Relaxed structures: Nb3HfO8

In Nb3HfO8, one O atom in 16 (site 3 of 5) was replaced by N or F. All runs used one cell of 24 atoms, in which the atoms and the lattice relaxed.

N substituting for O (site 3 of 5) in Nb3HfO8 (Immm), 1 in 16, relaxed in r2SCAN:
{"group": "Imm2", "cell": {"a": 6.883, "b": 12.149, "c": 6.917}, "sites": [["Hf", "4d", 0, 0.1297, 0.0121], ["N", "2a", 0, 0, 0.7984], ["Nb", "2a", 0, 0, 0.5317], ["Nb", "2b", 0, 0.5, 0.5053], ["Nb", "4d", 0, 0.2414, 0.5096], ["Nb", "4d", 0, 0.3906, 0.0054], ["O", "2a", 0, 0, 0.2015], ["O", "2b", 0, 0.5, 0.2257], ["O", "2b", 0, 0.5, 0.7866], ["O", "4d", 0, 0.2538, 0.7968], ["O", "4d", 0, 0.2563, 0.2145], ["O", "8e", 0.1916, 0.3744, 0.5083], ["O", "8e", 0.2091, 0.1293, 0.4966]]}

N substituting for O (site 3 of 5) in Nb3HfO8 (Immm), 1 in 16, relaxed in PBEsol:
{"group": "Imm2", "cell": {"a": 6.876, "b": 12.062, "c": 6.894}, "sites": [["Hf", "4d", 0, 0.3701, 0.9892], ["N", "2b", 0, 0.5, 0.2016], ["Nb", "2a", 0, 0, 0.4949], ["Nb", "2b", 0, 0.5, 0.471], ["Nb", "4d", 0, 0.1107, 0.9947], ["Nb", "4d", 0, 0.2589, 0.4914], ["O", "2a", 0, 0, 0.2125], ["O", "2a", 0, 0, 0.7753], ["O", "2b", 0, 0.5, 0.7967], ["O", "4d", 0, 0.2422, 0.7846], ["O", "4d", 0, 0.2444, 0.2032], ["O", "8e", 0.1923, 0.1253, 0.4917], ["O", "8e", 0.2095, 0.3706, 0.5024]]}

F substituting for O (site 3 of 5) in Nb3HfO8 (Immm), 1 in 16, relaxed in r2SCAN:
{"group": "Imm2", "cell": {"a": 6.902, "b": 11.991, "c": 7.032}, "sites": [["F", "2a", 0, 0, 0.8096], ["Hf", "4d", 0, 0.1426, 0.0066], ["Nb", "2a", 0, 0, 0.4669], ["Nb", "2b", 0, 0.5, 0.5051], ["Nb", "4d", 0, 0.2459, 0.505], ["Nb", "4d", 0, 0.3936, 0.0067], ["O", "2a", 0, 0, 0.1946], ["O", "2b", 0, 0.5, 0.2291], ["O", "2b", 0, 0.5, 0.7827], ["O", "4d", 0, 0.2547, 0.2167], ["O", "4d", 0, 0.2577, 0.7961], ["O", "8e", 0.2033, 0.1205, 0.5252], ["O", "8e", 0.2033, 0.3746, 0.4985]]}

F substituting for O (site 3 of 5) in Nb3HfO8 (Immm), 1 in 16, relaxed in PBEsol:
{"group": "Imm2", "cell": {"a": 6.893, "b": 11.906, "c": 7.012}, "sites": [["F", "2a", 0, 0, 0.808], ["Hf", "4d", 0, 0.1429, 0.0084], ["Nb", "2a", 0, 0, 0.4688], ["Nb", "2b", 0, 0.5, 0.5056], ["Nb", "4d", 0, 0.246, 0.5059], ["Nb", "4d", 0, 0.3919, 0.0068], ["O", "2a", 0, 0, 0.195], ["O", "2b", 0, 0.5, 0.2276], ["O", "2b", 0, 0.5, 0.7842], ["O", "4d", 0, 0.2568, 0.2173], ["O", "4d", 0, 0.2583, 0.7955], ["O", "8e", 0.2033, 0.3745, 0.4989], ["O", "8e", 0.2041, 0.1211, 0.5232]]}
